Computed properties of AgCu3Se2 (R-3m)

AgCu3Se2 was built from NaCu3Te2 (R-3m) by replacing Na by Ag, then replacing Te by Se.

r2SCAN: meta-GGA DFT (VASP), gave the structure
PBEsol: plane-wave DFT (GPAW), relaxed for itself
PET-MAD-S 1.6: machine-learned potential, relaxed for itself

Computing times, on virtual CPUs of a shared server
Method | k-points | One run
r2SCAN (VASP) | 10×10×10 | not given
r2SCAN (GPAW) | 10×10×10 | 6 min on 8 CPUs
PBEsol (GPAW) | 10×10×10 | 2.1 min on 6 CPUs
PET-MAD-S 1.6 | n/a | under 1 s on 1 CPU
One run is the wall time to compute the 6-atom cell from scratch, at fixed geometry with those k-points, plus any analysis of its bands, orbitals and charges, which differs between methods.

A machine-learned potential finds that this structure, once disturbed, distorts and gains at least 55 meV per atom.

Formation energy (eV/atom): r2SCAN gives −0.055, PBEsol gives −0.004, PET-MAD-S 1.6 gives −0.040
Volume per atom (Å³): r2SCAN gives 16.87, PBEsol gives 16.35, PET-MAD-S 1.6 gives 17.08

It has no band gap in r2SCAN.

At 0 K, PET-MAD-S 1.6 finds it unstable against strain.

The crystal is trigonal, R-3m (No. 166, hexagonal axes), with a = 4.093 Å, c = 20.938 Å. Its sites are Ag 3b (0, 0, 1/2); Cu 3a (0, 0, 0), 6c (0, 0, 0.3713); Se 6c (0, 0, 0.2488).